Relaxed structures: Ta2NbCN2

In Ta2NbCN2, every Nb atom was replaced by Ti, Zr, Ru or W. Each began in the structure of Ta2NbCN2, and the atoms and the lattice relaxed within its symmetry.

Ta2ZrCN2 (Pm), held on the lattice of Ta2NbCN2, relaxed in PBE:
{"group": "Pm", "cell": {"a": 5.222, "b": 2.935, "c": 5.3, "beta": 119.43}, "sites": [["C", "1a", 0.3939, 0, 0.0133], ["N", "1a", 0.6205, 0, 0.6035], ["N", "1a", 0.9929, 0, 0.3855], ["Ta", "1a", 0.9894, 0, 0.9995], ["Ta", "1b", 0.6682, 0.5, 0.3321], ["Zr", "1b", 0.3351, 0.5, 0.6661]]}
